Computed properties of Cs3Au2Cl (Immm)

Cs3Au2Cl was built from Cs3Au2Br (Immm) by replacing Br by Cl.

The geometry is from HSE06 (VASP, 450 eV cutoff) under symmetry constraints. Values from r2SCAN (VASP) and the machine-learned potential MACE-MPA-0+D3(BJ) follow a separate relaxation.

Computing times, on virtual CPUs of a shared Intel Xeon server
Method | k-points | One run
HSE06 (VASP) | 3×3×3 | not given
r2SCAN (VASP) | 5×5×5 | not given
r2SCAN+D3(BJ) (GPAW) | 5×5×5 | 10 min on 4 CPUs
DD-r2SCANH (VASP) | 3×3×3 | not given
MACE-MPA-0+D3(BJ) | n/a | under 1 s on 1 CPU
One run is the wall time to compute the 6-atom cell from scratch, at fixed geometry with those k-points, plus any analysis of its bands, orbitals and charges, which differs between methods. One run of DD-r2SCANH (VASP) leaves out the run for its permittivity. Semilocal runs correct the energies, forces and stresses of HSE06 (VASP) for a coarse k-mesh, and a single run's time leaves them out.

The HSE06 k-mesh is coarse, which can put its gap about 0.1 eV off.

Property | Method and value
Band gap (eV) | HSE06 gives 3.07, r2SCAN gives 2.86
Formation energy (eV/atom) | HSE06 gives −0.857, r2SCAN gives −0.950, MACE-MPA-0+D3(BJ) gives −0.845
Volume per atom (Å³) | HSE06 gives 48.65, r2SCAN gives 46.32, MACE-MPA-0+D3(BJ) gives 44.04
Bulk modulus (GPa) | MACE-MPA-0+D3(BJ) gives 12
Harmonic-mean electron mass (m_e) | r2SCAN gives 0.553
Harmonic-mean hole mass (m_e) | r2SCAN gives 0.95

In HSE06 the gap is indirect. Local-orbital LDA in the program SIESTA disagrees on the harmonic-mean hole mass, giving 0.54 m_e. The hybrid DD-r2SCANH in the program VASP disagrees on the band gap, giving 4.15 eV.

At 0 K, HSE06 finds no imaginary vibration at the zone centre.

The crystal is orthorhombic (Immm). Its primitive cell in fractional coordinates:
a, b, c = 5.132, 7.302, 8.977 Å; α, β, γ = 114°, 106.61°, 90°
Cl 0 0.5 0
Cs 0 0 0
Cs 0.6559 0.6559 0.3117
Cs 0.3441 0.3441 0.6883
Au 0.3313 0.8313 0.6625
Au 0.6687 0.1687 0.3375